Relaxed structures: H3CuZnO3Cl

One point defect at a time was put into H3CuZnO3Cl: H vacancy (site 1 of 2); O vacancy (site 1 of 2); H interstitial. The perfect cell has 36 atoms. Its lattice was held, and the atoms relaxed.

H3CuZnO3Cl (P21/m), spin-polarized, relaxed in r2SCAN (our DFT code):
{"group": "P2_1/m", "cell": {"a": 5.497, "b": 6.363, "c": 5.742, "beta": 91.73}, "sites": [["Cl", "2e", 0.2051, 0.25, 0.6411], ["Cu", "2a", 0, 0, 0], ["H", "2e", 0.0973, 0.75, 0.6848], ["H", "4f", 0.3105, 0.0494, 0.3163], ["O", "2e", 0.1356, 0.75, 0.8505], ["O", "4f", 0.3209, 0.0181, 0.1516], ["Zn", "2e", 0.4903, 0.75, 0.0292]]}

H3CuZnO3Cl (P21/m), spin-polarized, relaxed in PBEsol (our DFT code):
{"group": "P2_1/m", "cell": {"a": 5.499, "b": 6.333, "c": 5.642, "beta": 92.24}, "sites": [["Cl", "2e", 0.2054, 0.25, 0.6311], ["Cu", "2a", 0, 0, 0], ["H", "2e", 0.0859, 0.75, 0.6786], ["H", "4f", 0.3106, 0.055, 0.3219], ["O", "2e", 0.1334, 0.75, 0.8487], ["O", "4f", 0.322, 0.0182, 0.1527], ["Zn", "2e", 0.4921, 0.75, 0.0327]]}

H3CuZnO3Cl (P21/m), spin-polarized, relaxed in r2SCAN+D3(BJ) (our DFT code):
{"group": "P2_1/m", "cell": {"a": 5.469, "b": 6.336, "c": 5.656, "beta": 91.67}, "sites": [["Cl", "2e", 0.2009, 0.25, 0.6413], ["Cu", "2a", 0, 0, 0], ["H", "2e", 0.0974, 0.75, 0.6787], ["H", "4f", 0.3096, 0.0484, 0.3225], ["O", "2e", 0.1369, 0.75, 0.8467], ["O", "4f", 0.3214, 0.0171, 0.1553], ["Zn", "2e", 0.4902, 0.75, 0.0267]]}

H3CuZnO3Cl (P21/m), spin-polarized, relaxed in PBEsol+U (SIESTA):
{"group": "P2_1/m", "cell": {"a": 5.483, "b": 6.339, "c": 5.495, "beta": 91.32}, "sites": [["Cl", "2e", 0.1899, 0.25, 0.6399], ["Cu", "2a", 0, 0, 0], ["H", "2e", 0.0898, 0.75, 0.6623], ["H", "4f", 0.3055, 0.0521, 0.3374], ["O", "2e", 0.1389, 0.75, 0.8382], ["O", "4f", 0.323, 0.016, 0.1617], ["Zn", "2e", 0.4885, 0.75, 0.0197]]}

A neutral H vacancy (site 1 of 2) in H3CuZnO3Cl (P21/m), 36-atom cell, spin-polarized, relaxed in r2SCAN (our DFT code):
35
Lattice="-5.3268 0 -5.7363 5.6676 0 -5.7425 5.4972 -6.3625 -0.0031" pbc="T T T"
Cu 0.37 -0.036 -11.423
O 5.091 -4.795 -10.653
H 5.255 -4.772 -9.697
H 1.949 -3.605 -9.663
Cl 6.885 -4.805 -7.813
Cl 1.388 -4.738 -7.81
H 0.725 -1.591 -7.572
H 4.172 -2.777 -7.52
H 4.172 -0.404 -7.52
H -1.523 -0.312 -7.547
O -1.592 -3.076 -6.601
O 4.016 -3.029 -6.593
O 0.923 -1.591 -6.623
O 4.016 -0.152 -6.593
O -1.592 -0.105 -6.601
O 6.374 -1.591 -6.377
Zn 8.482 -4.798 -5.958
Zn 2.985 -4.746 -5.955
Cu 0.155 -3.17 -5.756
Cu 0.155 -0.011 -5.756
Cu 5.697 -3.145 -5.687
Zn -2.711 -1.591 -5.581
Zn 2.867 -1.591 -5.573
O 7.407 -6.266 -4.913
O 1.888 -6.157 -4.866
O 4.921 -4.749 -4.913
O 7.385 -3.386 -4.869
O 1.91 -3.278 -4.909
H 7.339 -6.097 -3.96
H 5.085 -4.772 -3.958
H 1.842 -3.446 -3.957
H 1.778 -5.939 -3.923
Cl -1.117 -1.591 -3.742
Cl 4.399 -1.591 -3.615
H 3.804 -2.869 -1.811

A neutral H vacancy (site 1 of 2) in H3CuZnO3Cl (P21/m), 36-atom cell, spin-polarized, relaxed in PBEsol (our DFT code):
35
Lattice="-5.3047 0 -5.613 5.6933 0 -5.6647 5.499 -6.3332 -0.0259" pbc="T T T"
Cu 0.421 -0.029 -11.225
O 5.151 -4.767 -10.477
H 5.359 -4.741 -9.514
H 1.99 -3.634 -9.466
Cl 6.916 -4.765 -7.759
Cl 1.417 -4.735 -7.733
H 0.678 -1.583 -7.48
H 4.193 -2.738 -7.441
H 4.193 -0.429 -7.441
H -1.494 -0.345 -7.438
O -1.573 -3.06 -6.483
O 4.038 -3.015 -6.502
O 0.932 -1.583 -6.528
O 4.038 -0.151 -6.502
O -1.573 -0.107 -6.483
O 6.405 -1.583 -6.302
Zn 8.501 -4.778 -5.906
Zn 3.002 -4.722 -5.88
Cu 0.174 -3.149 -5.654
Cu 0.174 -0.018 -5.654
Cu 5.726 -3.138 -5.612
Zn 2.903 -1.583 -5.473
Zn -2.687 -1.583 -5.44
O 7.43 -6.242 -4.854
O 1.916 -6.122 -4.778
O 4.957 -4.733 -4.838
O 7.415 -3.378 -4.804
O 1.931 -3.258 -4.828
H 7.352 -6.039 -3.892
H 5.165 -4.759 -3.875
H 1.853 -3.461 -3.866
H 1.796 -5.866 -3.827
Cl -1.098 -1.583 -3.622
Cl 4.42 -1.583 -3.526
H 3.811 -2.821 -1.825

A neutral H vacancy (site 1 of 2) in H3CuZnO3Cl (P21/m), 36-atom cell, spin-polarized, relaxed in r2SCAN+D3(BJ) (our DFT code):
35
Lattice="-5.3034 0 -5.6538 5.6345 0 -5.6524 5.469 -6.336 0.0007" pbc="T T T"
Cu 0.359 -0.036 -11.259
O 5.051 -4.777 -10.469
H 5.223 -4.758 -9.515
H 1.925 -3.579 -9.485
Cl 6.818 -4.777 -7.689
Cl 1.349 -4.727 -7.69
H 0.723 -1.584 -7.489
H -1.511 -0.305 -7.468
H 4.145 -2.77 -7.443
H 4.145 -0.398 -7.443
O -1.588 -3.069 -6.522
O 3.986 -3.023 -6.516
O 0.925 -1.584 -6.541
O -1.588 -0.099 -6.522
O 3.986 -0.145 -6.516
O 6.338 -1.584 -6.312
Zn 8.435 -4.777 -5.849
Zn 2.966 -4.727 -5.85
Cu 0.152 -3.157 -5.666
Cu 0.152 -0.011 -5.666
Cu 5.663 -3.132 -5.605
Zn -2.699 -1.584 -5.515
Zn 2.847 -1.584 -5.503
O 7.369 -6.243 -4.811
O 1.875 -6.144 -4.774
O 4.886 -4.727 -4.816
O 7.344 -3.36 -4.773
O 1.9 -3.261 -4.812
H 7.293 -6.078 -3.859
H 5.057 -4.746 -3.862
H 1.824 -3.426 -3.859
H 1.759 -5.925 -3.832
Cl -1.092 -1.584 -3.681
Cl 4.4 -1.584 -3.562
H 3.792 -2.863 -1.814

A neutral H vacancy (site 1 of 2) in H3CuZnO3Cl (P21/m), 36-atom cell, spin-polarized, relaxed in PBEsol+U (SIESTA):
35
Lattice="-5.3368 0 -5.5132 5.6291 0 -5.4735 5.4829 -6.3391 0.0198" pbc="T T T"
Cu 0.321 -0.039 -10.954
O 5.013 -4.79 -10.111
H 5.24 -4.778 -9.139
H 1.858 -3.609 -9.135
Cl 6.741 -4.772 -7.457
Cl 1.258 -4.737 -7.476
H 0.661 -1.585 -7.359
H 4.142 -2.742 -7.311
H 4.142 -0.427 -7.311
H -1.513 -0.325 -7.342
O -1.619 -3.079 -6.376
O 3.962 -3.031 -6.365
O 0.921 -1.585 -6.396
O -1.619 -0.09 -6.376
O 3.962 -0.139 -6.365
Zn 8.444 -4.778 -5.617
Zn 2.961 -4.73 -5.637
Cu 0.133 -3.16 -5.499
Cu 0.133 -0.009 -5.499
Cu 5.658 -3.13 -5.441
Zn -2.732 -1.585 -5.402
Zn 2.829 -1.585 -5.377
O 7.38 -6.252 -4.613
O 1.87 -6.161 -4.599
O 4.867 -4.719 -4.618
O 1.897 -3.257 -4.633
O 7.353 -3.348 -4.579
H 1.796 -3.432 -3.655
H 7.278 -6.076 -3.636
H 1.712 -5.899 -3.641
H 5.094 -4.73 -3.646
Cl -1.053 -1.585 -3.588
Cl 4.458 -1.585 -3.439
H 3.824 -2.845 -1.829
O 0.729 -1.585 -0.733

A neutral O vacancy (site 1 of 2) in H3CuZnO3Cl (P21/m), 36-atom cell, spin-polarized, relaxed in r2SCAN (our DFT code):
35
Lattice="-5.3268 0 -5.7363 5.6676 0 -5.7425 5.4972 -6.3625 -0.0031" pbc="T T T"
O 5.055 -4.765 -10.671
H 1.923 -3.382 -9.784
H 5.189 -4.73 -9.714
Cl 6.923 -4.817 -7.866
Cl 1.426 -4.727 -7.863
H 4.072 -2.806 -7.586
H 0.821 -1.591 -7.568
H -1.493 -0.378 -7.564
H 4.072 -0.375 -7.586
O 3.955 -3.034 -6.65
O 3.955 -0.147 -6.65
O -1.551 -3.047 -6.625
O 0.965 -1.591 -6.611
O -1.551 -0.134 -6.625
H 5.932 -1.591 -6.277
Zn 2.999 -4.786 -5.981
Zn 8.496 -4.758 -5.984
Cu 5.699 -6.325 -5.797
Cu 0.202 -3.219 -5.794
Cu 5.621 -3.046 -5.745
Cu 5.621 -0.135 -5.745
Zn 2.843 -1.591 -5.59
Zn -2.42 -1.591 -5.418
O 7.369 -3.171 -4.989
O -3.626 -0.011 -4.983
O 7.434 -6.189 -4.93
O 4.885 -4.779 -4.932
O 1.937 -3.354 -4.926
H 1.752 -6.162 -4.045
H 7.343 -5.99 -3.984
H 5.019 -4.813 -3.975
H 1.846 -3.553 -3.98
Cl -0.923 -1.591 -3.644
Cl 4.37 -1.591 -3.637
H 3.834 -2.803 -1.828

A neutral O vacancy (site 1 of 2) in H3CuZnO3Cl (P21/m), 36-atom cell, spin-polarized, relaxed in PBEsol (our DFT code):
35
Lattice="-5.3047 0 -5.613 5.6933 0 -5.6647 5.499 -6.3332 -0.0259" pbc="T T T"
O 5.108 -4.735 -10.491
H 1.97 -3.413 -9.587
H 5.28 -4.695 -9.525
Cl 6.961 -4.799 -7.821
Cl 1.462 -4.701 -7.795
H 4.119 -2.764 -7.501
H 0.787 -1.583 -7.483
H -1.469 -0.409 -7.456
H 4.119 -0.403 -7.501
O 3.986 -3.022 -6.557
O 3.986 -0.144 -6.557
O -1.537 -3.03 -6.508
O 0.981 -1.583 -6.52
O -1.537 -0.136 -6.508
H 5.948 -1.583 -6.187
Zn 3.013 -4.765 -5.908
Zn 8.512 -4.734 -5.933
Cu 5.717 -6.306 -5.719
Cu 0.218 -3.194 -5.693
Cu 5.641 -3.044 -5.649
Cu 5.641 -0.123 -5.649
Zn 2.872 -1.583 -5.504
Zn -2.397 -1.583 -5.279
O 7.46 -6.163 -4.875
O 4.914 -4.764 -4.852
O 7.39 -3.161 -4.924
O -3.608 -0.005 -4.872
O 1.961 -3.336 -4.85
H 1.776 -6.086 -3.948
H 7.361 -5.93 -3.92
H 5.086 -4.805 -3.886
H 1.862 -3.57 -3.894
Cl 4.396 -1.583 -3.555
Cl -0.908 -1.583 -3.521
H 3.835 -2.757 -1.843

A neutral O vacancy (site 1 of 2) in H3CuZnO3Cl (P21/m), 36-atom cell, spin-polarized, relaxed in r2SCAN+D3(BJ) (our DFT code):
35
Lattice="-5.3034 0 -5.6538 5.6345 0 -5.6524 5.469 -6.336 0.0007" pbc="T T T"
O 5.017 -4.746 -10.488
H 1.898 -3.374 -9.597
H 5.16 -4.712 -9.532
Cl 6.854 -4.787 -7.743
Cl 1.385 -4.717 -7.744
H 4.054 -2.802 -7.508
H 0.799 -1.584 -7.495
H -1.493 -0.374 -7.483
H 4.054 -0.366 -7.508
O 3.931 -3.029 -6.572
O 3.931 -0.139 -6.572
O -1.555 -3.038 -6.544
O 0.958 -1.584 -6.541
O -1.555 -0.13 -6.544
H 5.913 -1.584 -6.201
Zn 2.979 -4.765 -5.875
Zn 8.448 -4.739 -5.874
Cu 5.664 -6.3 -5.71
Cu 0.195 -3.204 -5.711
Cu 5.593 -3.035 -5.66
Cu 5.593 -0.133 -5.66
Zn 2.827 -1.584 -5.524
Zn -2.414 -1.584 -5.335
O 7.331 -3.159 -4.883
O -3.606 -0.009 -4.884
O 7.394 -6.175 -4.835
O 4.852 -4.758 -4.835
O 1.925 -3.329 -4.836
H 1.732 -6.13 -3.944
H 7.296 -5.98 -3.889
H 4.995 -4.792 -3.879
H 1.827 -3.524 -3.89
Cl -0.881 -1.584 -3.591
Cl 4.374 -1.584 -3.583
H 3.81 -2.794 -1.829

A neutral O vacancy (site 1 of 2) in H3CuZnO3Cl (P21/m), 36-atom cell, spin-polarized, relaxed in PBEsol+U (SIESTA):
35
Lattice="-5.3368 0 -5.5132 5.6291 0 -5.4735 5.4829 -6.3391 0.0198" pbc="T T T"
O 4.98 -4.754 -10.137
H 5.173 -4.721 -9.162
H 1.849 -3.411 -9.238
Cl 6.781 -4.784 -7.516
Cl 1.298 -4.724 -7.536
H 4.077 -2.778 -7.373
H 0.716 -1.585 -7.38
H -1.509 -0.404 -7.354
H 4.077 -0.391 -7.373
O -1.595 -3.044 -6.396
O 3.912 -3.037 -6.421
O 0.939 -1.585 -6.41
O -1.595 -0.126 -6.396
O 3.912 -0.132 -6.421
H 5.907 -1.585 -6.046
Zn 2.968 -4.77 -5.663
Zn 8.451 -4.738 -5.643
Cu 0.176 -3.212 -5.56
Cu 5.659 -6.296 -5.541
Cu 5.58 -3.028 -5.467
Cu 5.58 -0.141 -5.467
Zn 2.809 -1.585 -5.418
Zn -2.439 -1.585 -5.186
O 1.92 -3.314 -4.665
O 7.345 -3.167 -4.686
O -3.621 -0.002 -4.726
O 7.403 -6.194 -4.645
O 4.834 -4.755 -4.644
H 1.703 -6.098 -3.745
H 7.275 -5.973 -3.678
H 5.027 -4.787 -3.669
H 1.792 -3.536 -3.698
Cl -0.815 -1.585 -3.491
Cl 4.432 -1.585 -3.459
H 3.828 -2.766 -1.841

A neutral H interstitial in H3CuZnO3Cl (P21/m), 36-atom cell, spin-polarized, relaxed in r2SCAN (our DFT code):
37
Lattice="-5.3268 0 -5.7363 5.6676 0 -5.7425 5.4972 -6.3625 -0.0031" pbc="T T T"
O 5.111 -4.762 -10.682
O 2.266 -3.269 -10.453
H 5.306 -4.763 -9.735
H 2.233 -3.469 -9.509
H 4.037 -2.923 -8.119
Cl 6.984 -4.739 -7.908
Cl 1.17 -4.816 -7.813
H -1.546 -0.426 -7.653
H 5.009 -4.001 -7.592
H 0.854 -1.516 -7.638
O 4.105 -3.646 -7.463
H 3.953 -0.393 -7.523
O 0.956 -1.538 -6.678
O -1.63 -0.183 -6.72
O -1.58 -3.077 -6.643
O 3.877 -0.217 -6.572
Zn 2.933 -4.857 -6.092
Cu 0.208 -3.181 -5.872
Cu 5.598 -6.317 -5.834
Zn 8.484 -4.719 -5.837
Zn -2.645 -1.611 -5.582
Zn 2.732 -1.439 -5.496
Cu 5.623 -3.014 -5.388
O 2.047 -3.272 -5.106
O 4.755 -4.72 -5.015
O 1.924 -6.242 -4.905
O 7.327 -6.135 -4.877
H 2.04 -3.495 -4.161
H 4.749 -4.879 -4.062
H 1.858 -5.995 -3.97
H 7.164 -5.91 -3.946
Cl 4.417 -1.645 -3.735
Cl -0.897 -1.428 -3.721
H 3.788 -2.912 -1.859
H 0.581 -1.704 -1.745
O 0.763 -1.626 -0.799
Cu 0.007 -0.011 -0.038

A neutral H interstitial in H3CuZnO3Cl (P21/m), 36-atom cell, spin-polarized, relaxed in PBEsol (our DFT code) (doubtful):
37
Lattice="-5.3047 0 -5.613 5.6933 0 -5.6647 5.499 -6.3332 -0.0259" pbc="T T T"
O 5.161 -4.75 -10.507
O 2.269 -3.246 -10.293
H 5.411 -4.759 -9.557
H 2.187 -3.462 -9.339
H 4.141 -2.88 -7.992
Cl 6.994 -4.731 -7.857
Cl 1.219 -4.768 -7.723
H 5.048 -4.08 -7.537
H 0.835 -1.479 -7.516
H -1.477 -0.446 -7.538
H 3.966 -0.43 -7.432
O 4.185 -3.627 -7.329
O -1.585 -0.17 -6.598
O -1.579 -3.064 -6.527
O 0.969 -1.511 -6.545
O 3.882 -0.22 -6.47
Zn 2.95 -4.83 -6.001
Zn 8.52 -4.704 -5.762
Cu 0.231 -3.171 -5.773
Cu 5.635 -6.28 -5.725
Cu 5.683 -3.069 -5.451
Zn -2.613 -1.597 -5.475
Zn 2.763 -1.433 -5.363
O 2.084 -3.259 -5.007
O 4.782 -4.69 -4.916
O 1.943 -6.22 -4.836
O 7.355 -6.099 -4.785
H 2.055 -3.508 -4.053
H 1.87 -5.959 -3.888
H 4.835 -4.795 -3.943
H 7.188 -5.839 -3.845
Cl 4.467 -1.65 -3.65
Cl -0.931 -1.396 -3.586
H 3.777 -2.873 -1.877
H 0.534 -1.661 -1.789
O 0.75 -1.621 -0.831
Cu -0.009 -0.025 -0.034

A neutral H interstitial in H3CuZnO3Cl (P21/m), 36-atom cell, spin-polarized, relaxed in r2SCAN+D3(BJ) (our DFT code):
37
Lattice="-5.3034 0 -5.6538 5.6345 0 -5.6524 5.469 -6.336 0.0007" pbc="T T T"
O 5.073 -4.745 -10.498
O 2.257 -3.251 -10.264
H 5.267 -4.75 -9.551
H 2.214 -3.461 -9.323
H 3.987 -2.89 -8.015
Cl 6.921 -4.704 -7.778
Cl 1.132 -4.804 -7.7
H 0.846 -1.529 -7.567
H -1.552 -0.41 -7.576
H 4.953 -3.961 -7.473
O 4.041 -3.62 -7.366
H 3.944 -0.389 -7.447
O -1.576 -3.067 -6.559
O 0.958 -1.54 -6.608
O -1.629 -0.172 -6.641
O 3.856 -0.212 -6.497
Zn 2.911 -4.836 -5.981
Cu 5.572 -6.29 -5.76
Cu 0.201 -3.166 -5.778
Zn 8.438 -4.701 -5.732
Zn -2.63 -1.605 -5.505
Zn 2.723 -1.442 -5.429
Cu 5.598 -2.997 -5.292
O 2.027 -3.258 -5.003
O 4.731 -4.701 -4.924
O 1.913 -6.226 -4.804
O 7.292 -6.121 -4.788
H 2.011 -3.475 -4.057
H 4.74 -4.865 -3.972
H 1.839 -5.977 -3.87
H 7.121 -5.901 -3.858
Cl 4.408 -1.633 -3.672
Cl -0.858 -1.423 -3.671
H 3.776 -2.9 -1.857
H 0.587 -1.698 -1.753
O 0.771 -1.622 -0.807
Cu 0.01 -0.014 -0.039

A neutral H interstitial in H3CuZnO3Cl (P21/m), 36-atom cell, spin-polarized, relaxed in PBEsol+U (SIESTA):
37
Lattice="-5.3368 0 -5.5132 5.6291 0 -5.4735 5.4829 -6.3391 0.0198" pbc="T T T"
O 5.039 -4.754 -10.168
O 2.271 -3.252 -9.943
H 5.263 -4.761 -9.199
H 2.226 -3.486 -8.982
H 3.963 -2.851 -7.825
Cl 1.099 -4.803 -7.499
Cl 6.804 -4.695 -7.531
H 0.766 -1.553 -7.437
H -1.561 -0.418 -7.435
H 3.969 -0.436 -7.33
H 4.913 -3.895 -7.14
O 3.96 -3.564 -7.115
O 0.949 -1.551 -6.46
O -1.649 -0.167 -6.473
O -1.594 -3.09 -6.446
O 3.84 -0.202 -6.366
Zn 2.899 -4.841 -5.727
Cu 5.578 -6.296 -5.584
Cu 0.166 -3.161 -5.607
Zn 8.442 -4.719 -5.543
Zn -2.673 -1.619 -5.412
Zn 2.747 -1.475 -5.301
Cu 5.618 -2.994 -5.093
O 1.986 -3.251 -4.797
O 4.717 -4.737 -4.726
O 1.89 -6.25 -4.617
O 7.301 -6.151 -4.617
H 1.92 -3.471 -3.823
H 1.764 -5.967 -3.668
H 7.121 -5.895 -3.665
H 4.793 -4.884 -3.747
Cl -0.814 -1.469 -3.579
Cl 4.441 -1.58 -3.529
H 3.836 -2.871 -1.901
H 0.58 -1.674 -1.829
O 0.802 -1.611 -0.863
Cu 0.018 -0.019 -0.071
